Relaxed structures: Ta3Ru

The crystal structure of Ta3Ru was changed from P4/mmm to Pm-3n, Fm-3m or Immm. The composition was held, and the atoms and the lattice relaxed within each structure's symmetry.

Ta3Ru (P4/mmm), relaxed in vdW-DF-cx (VASP):
{"group": "P4/mmm", "cell": {"a": 3.193, "c": 6.512}, "sites": [["Ru", "1b", 0, 0, 0.5], ["Ta", "1a", 0, 0, 0], ["Ta", "2h", 0.5, 0.5, 0.2572]]}

Ta3Ru (P4/mmm), relaxed in r2SCAN+SOC (our DFT code):
{"group": "P4/mmm", "cell": {"a": 3.198, "c": 6.568}, "sites": [["Ru", "1b", 0, 0, 0.5], ["Ta", "1a", 0, 0, 0], ["Ta", "2h", 0.5, 0.5, 0.258]]}

Ta3Ru (P4/mmm), relaxed in rev-vdW-DF2 (CP2K):
{"group": "P4/mmm", "cell": {"a": 3.206, "c": 6.546}, "sites": [["Ru", "1b", 0, 0, 0.5], ["Ta", "1a", 0, 0, 0], ["Ta", "2h", 0.5, 0.5, 0.2569]]}

Ta3Ru (Pm-3n), relaxed in vdW-DF-cx (VASP):
{"group": "Pm-3n", "cell": {"a": 5.115}, "sites": [["Ru", "2a", 0, 0, 0], ["Ta", "6c", 0, 0.5, 0.25]]}

Ta3Ru (Pm-3n), relaxed in r2SCAN+SOC (our DFT code):
{"group": "Pm-3n", "cell": {"a": 5.132}, "sites": [["Ru", "2a", 0, 0, 0], ["Ta", "6c", 0, 0.5, 0.25]]}

Ta3Ru (Pm-3n), relaxed in rev-vdW-DF2 (CP2K):
{"group": "Pm-3n", "cell": {"a": 5.138}, "sites": [["Ru", "2a", 0, 0, 0], ["Ta", "6c", 0, 0.5, 0.25]]}

Ta3Ru (Fm-3m), relaxed in vdW-DF-cx (VASP):
{"group": "Fm-3m", "cell": {"a": 6.404}, "sites": [["Ru", "4b", 0, 0, 0.5], ["Ta", "4a", 0, 0, 0], ["Ta", "8c", 0.25, 0.25, 0.25]]}

Ta3Ru (Fm-3m), relaxed in r2SCAN+SOC (our DFT code):
{"group": "Fm-3m", "cell": {"a": 6.43}, "sites": [["Ru", "4b", 0, 0, 0.5], ["Ta", "4a", 0, 0, 0], ["Ta", "8c", 0.25, 0.25, 0.25]]}

Ta3Ru (Immm), relaxed in vdW-DF-cx (VASP):
{"group": "Immm", "cell": {"a": 3.19, "b": 4.53, "c": 9.162}, "sites": [["Ru", "2c", 0, 0, 0.5], ["Ta", "2a", 0, 0, 0], ["Ta", "4j", 0, 0.5, 0.2446]]}

Ta3Ru (Immm), relaxed in rev-vdW-DF2 (CP2K):
{"group": "Immm", "cell": {"a": 3.201, "b": 4.55, "c": 9.215}, "sites": [["Ru", "2c", 0, 0, 0.5], ["Ta", "2a", 0, 0, 0], ["Ta", "4j", 0, 0.5, 0.2446]]}
